Relaxed structures: Sc2SbSe

In Sc2SbSe, one Sb atom in 12 was replaced by As, Sn or Bi. All runs used one cell of 48 atoms, in which the atoms and the lattice relaxed.

Sc2SbSe (P-6m2), relaxed in r2SCAN+D3(BJ)-ATM:
{"group": "P-6m2", "cell": {"a": 3.989, "c": 6.698}, "sites": [["Sb", "1e", "2/3", "1/3", 0], ["Sc", "2g", 0, 0, 0.2573], ["Se", "1d", "1/3", "2/3", 0.5]]}

Sc2SbSe (P-6m2), relaxed in HISS:
{"group": "P-6m2", "cell": {"a": 4.011, "c": 6.665}, "sites": [["Sb", "1e", "2/3", "1/3", 0], ["Sc", "2g", 0, 0, 0.2553], ["Se", "1d", "1/3", "2/3", 0.5]]}

Sc2SbSe (P-6m2), relaxed in HSE06:
{"group": "P-6m2", "cell": {"a": 4.003, "c": 6.694}, "sites": [["Sb", "1e", "2/3", "1/3", 0], ["Sc", "2g", 0, 0, 0.2563], ["Se", "1d", "1/3", "2/3", 0.5]]}

As substituting for Sb in Sc2SbSe (P-6m2), 1 in 12, relaxed in r2SCAN:
{"group": "R32", "cell": {"a": 13.864, "c": 20.094}, "sites": [["As", "3b", 0, 0, 0.5], ["Sb", "6c", 0, 0, 0.1669], ["Sb", "9e", 0, 0.5, 0.5], ["Sb", "18f", 0.0009, 0.5007, 0.1666], ["Sc", "18f", 0, 0.3329, 0.4144], ["Sc", "18f", 0.0001, 0.8415, 0.4172], ["Sc", "18f", 0.0002, 0.8328, 0.2529], ["Sc", "18f", 0.0002, 0.8326, 0.0809], ["Se", "9d", 0, 0.1666, 0], ["Se", "9d", 0, 0.6654, 0], ["Se", "18f", 0.0001, 0.1663, 0.6663]]}

As substituting for Sb in Sc2SbSe (P-6m2), 1 in 12, relaxed in PBEsol:
{"group": "R32", "cell": {"a": 13.619, "c": 20.022}, "sites": [["As", "3b", 0, 0, 0.5], ["Sb", "6c", 0, 0, 0.1667], ["Sb", "9e", 0, 0.4999, 0.5], ["Sb", "18f", 0.0005, 0.5007, 0.1667], ["Sc", "18f", 0, 0.8326, 0.0799], ["Sc", "18f", 0.0001, 0.8331, 0.2537], ["Sc", "18f", 0.0001, 0.8412, 0.4163], ["Sc", "18f", 0.0001, 0.3329, 0.4135], ["Se", "9d", 0, "1/6", 0], ["Se", "9d", 0, 0.665, 0], ["Se", "18f", 0.0001, 0.1665, 0.6664]]}

As substituting for Sb in Sc2SbSe (P-6m2), 1 in 12, relaxed in r2SCAN+D3(BJ)-ATM:
{"group": "R32", "cell": {"a": 13.787, "c": 20.023}, "sites": [["As", "3b", 0, 0, 0.5], ["Sb", "6c", 0, 0, 0.1668], ["Sb", "9e", 0, 0.5, 0.5], ["Sb", "18f", 0.0008, 0.5007, 0.1666], ["Sc", "18f", 0.0001, 0.8414, 0.417], ["Sc", "18f", 0.0001, 0.333, 0.4143], ["Sc", "18f", 0.0002, 0.8326, 0.0807], ["Sc", "18f", 0.0002, 0.8329, 0.253], ["Se", "9d", 0, 0.1666, 0], ["Se", "9d", 0, 0.6653, 0], ["Se", "18f", 0.0002, 0.1664, 0.6663]]}

As substituting for Sb in Sc2SbSe (P-6m2), 1 in 12, relaxed in HSE06:
{"group": "R32", "cell": {"a": 13.836, "c": 20.016}, "sites": [["As", "3b", 0, 0, 0.5], ["Sb", "6c", 0, 0, 0.1668], ["Sb", "9e", 0, 0.5, 0.5], ["Sb", "18f", 0.001, 0.5008, 0.1666], ["Sc", "18f", 0, 0.8417, 0.4173], ["Sc", "18f", 0.0001, 0.3329, 0.4146], ["Sc", "18f", 0.0003, 0.8328, 0.2527], ["Sc", "18f", 0.0003, 0.8326, 0.0811], ["Se", "9d", 0, 0.1666, 0], ["Se", "9d", 0, 0.6654, 0], ["Se", "18f", 0.0002, 0.1663, 0.6664]]}

Sn substituting for Sb in Sc2SbSe (P-6m2), 1 in 12, relaxed in r2SCAN:
{"group": "R32", "cell": {"a": 13.889, "c": 20.205}, "sites": [["Sb", "6c", 0, 0, 0.1663], ["Sb", "9e", 0, 0.5001, 0.5], ["Sb", "18f", 0.0007, 0.5003, 0.1668], ["Sc", "18f", 0, 0.3335, 0.5855], ["Sc", "18f", 0.0001, 0.8351, 0.4142], ["Sc", "18f", 0.0005, 0.8331, 0.0811], ["Sc", "18f", 0.0005, 0.8335, 0.2517], ["Se", "9d", 0, 0.1667, 0], ["Se", "9d", 0, 0.6664, 0], ["Se", "18f", 0.0001, 0.1669, 0.6673], ["Sn", "3b", 0, 0, 0.5]]}

Sn substituting for Sb in Sc2SbSe (P-6m2), 1 in 12, relaxed in PBEsol:
{"group": "R32", "cell": {"a": 13.638, "c": 20.13}, "sites": [["Sb", "6c", 0, 0, 0.1663], ["Sb", "9e", 0, 0.5001, 0.5], ["Sb", "18f", 0.0011, 0.5005, 0.1667], ["Sc", "18f", 0.0001, 0.3335, 0.5865], ["Sc", "18f", 0.0001, 0.8346, 0.4129], ["Sc", "18f", 0.0006, 0.8331, 0.0802], ["Sc", "18f", 0.0006, 0.8335, 0.2527], ["Se", "9d", 0, 0.1666, 0], ["Se", "9d", 0, 0.6663, 0], ["Se", "18f", 0.0002, 0.1669, 0.6673], ["Sn", "3b", 0, 0, 0.5]]}

Sn substituting for Sb in Sc2SbSe (P-6m2), 1 in 12, relaxed in r2SCAN+D3(BJ)-ATM:
{"group": "R32", "cell": {"a": 13.811, "c": 20.13}, "sites": [["Sb", "6c", 0, 0, 0.1663], ["Sb", "9e", 0, 0.5001, 0.5], ["Sb", "18f", 0.0008, 0.5003, 0.1668], ["Sc", "18f", 0, 0.3335, 0.5857], ["Sc", "18f", 0.0001, 0.8351, 0.414], ["Sc", "18f", 0.0005, 0.8331, 0.081], ["Sc", "18f", 0.0005, 0.8335, 0.2519], ["Se", "9d", 0, 0.1667, 0], ["Se", "9d", 0, 0.6664, 0], ["Se", "18f", 0.0001, 0.1669, 0.6673], ["Sn", "3b", 0, 0, 0.5]]}

Sn substituting for Sb in Sc2SbSe (P-6m2), 1 in 12, relaxed in HSE06:
{"group": "R32", "cell": {"a": 13.861, "c": 20.122}, "sites": [["Sb", "6c", 0, 0, 0.1663], ["Sb", "9e", 0, 0.5001, 0.5], ["Sb", "18f", 0.0006, 0.5003, 0.1668], ["Sc", "18f", 0, 0.3335, 0.5853], ["Sc", "18f", 0.0001, 0.8351, 0.4144], ["Sc", "18f", 0.0004, 0.8331, 0.0813], ["Sc", "18f", 0.0005, 0.8335, 0.2515], ["Se", "9d", 0, 0.1667, 0], ["Se", "9d", 0, 0.6664, 0], ["Se", "18f", 0.0001, 0.167, 0.6673], ["Sn", "3b", 0, 0, 0.5]]}

Bi substituting for Sb in Sc2SbSe (P-6m2), 1 in 12, relaxed in r2SCAN:
{"group": "R32", "cell": {"a": 13.909, "c": 20.182}, "sites": [["Bi", "3b", 0, 0, 0.5], ["Sb", "6c", 0, 0, 0.1667], ["Sb", "9e", 0, 0.5, 0.5], ["Sb", "18f", 0.0003, 0.5001, 0.8333], ["Sc", "18f", 0, 0.3335, 0.5856], ["Sc", "18f", 0, 0.8308, 0.5864], ["Sc", "18f", 0.0001, 0.8338, 0.9189], ["Sc", "18f", 0.0002, 0.8336, 0.7478], ["Se", "9d", 0, 0.1667, 0], ["Se", "9d", 0, 0.6673, 0], ["Se", "18f", 0.0001, 0.1668, 0.3333]]}

Bi substituting for Sb in Sc2SbSe (P-6m2), 1 in 12, relaxed in PBEsol:
{"group": "R32", "cell": {"a": 13.648, "c": 20.135}, "sites": [["Bi", "3b", 0, 0, 0.5], ["Sb", "6c", 0, 0, 0.1667], ["Sb", "9e", 0, 0.5, 0.5], ["Sb", "18f", 0.0002, 0.5001, 0.8334], ["Sc", "18f", 0, 0.3335, 0.5866], ["Sc", "18f", 0.0001, 0.8308, 0.5875], ["Sc", "18f", 0.0001, 0.8338, 0.9199], ["Sc", "18f", 0.0002, 0.8335, 0.7468], ["Se", "9d", 0, 0.1667, 0], ["Se", "9d", 0, 0.6675, 0], ["Se", "18f", 0.0001, 0.1668, 0.3333]]}

Bi substituting for Sb in Sc2SbSe (P-6m2), 1 in 12, relaxed in r2SCAN+D3(BJ)-ATM:
{"group": "R32", "cell": {"a": 13.83, "c": 20.113}, "sites": [["Bi", "3b", 0, 0, 0.5], ["Sb", "6c", 0, 0, 0.1667], ["Sb", "9e", 0, 0.5, 0.5], ["Sb", "18f", 0.0003, 0.5001, 0.8333], ["Sc", "18f", 0, 0.3335, 0.5858], ["Sc", "18f", 0, 0.8308, 0.5865], ["Sc", "18f", 0.0001, 0.8338, 0.9191], ["Sc", "18f", 0.0002, 0.8336, 0.7477], ["Se", "9d", 0, 0.1667, 0], ["Se", "9d", 0, 0.6673, 0], ["Se", "18f", 0.0001, 0.1668, 0.3333]]}

Bi substituting for Sb in Sc2SbSe (P-6m2), 1 in 12, relaxed in HISS:
{"group": "R32", "cell": {"a": 13.908, "c": 20.009}, "sites": [["Bi", "3b", 0, 0, 0.5], ["Sb", "6c", 0, 0, 0.1666], ["Sb", "9e", 0, 0.5, 0.5], ["Sb", "18f", 0.0004, 0.5002, 0.8333], ["Sc", "18f", 0, 0.8308, 0.5858], ["Sc", "18f", 0, 0.3334, 0.5851], ["Sc", "18f", 0.0002, 0.8338, 0.9184], ["Sc", "18f", 0.0002, 0.8337, 0.7484], ["Se", "9d", 0, 0.1667, 0], ["Se", "9d", 0, 0.6672, 0], ["Se", "18f", 0.0001, 0.1669, 0.3333]]}

Bi substituting for Sb in Sc2SbSe (P-6m2), 1 in 12, relaxed in HSE06:
{"group": "R32", "cell": {"a": 13.881, "c": 20.099}, "sites": [["Bi", "3b", 0, 0, 0.5], ["Sb", "6c", 0, 0, 0.1667], ["Sb", "9e", 0, 0.5, 0.5], ["Sb", "18f", 0.0004, 0.5002, 0.8333], ["Sc", "18f", 0, 0.8307, 0.5861], ["Sc", "18f", 0, 0.3335, 0.5854], ["Sc", "18f", 0.0002, 0.8338, 0.9187], ["Sc", "18f", 0.0002, 0.8337, 0.748], ["Se", "9d", 0, 0.1667, 0], ["Se", "9d", 0, 0.6673, 0], ["Se", "18f", 0.0001, 0.1668, 0.3333]]}
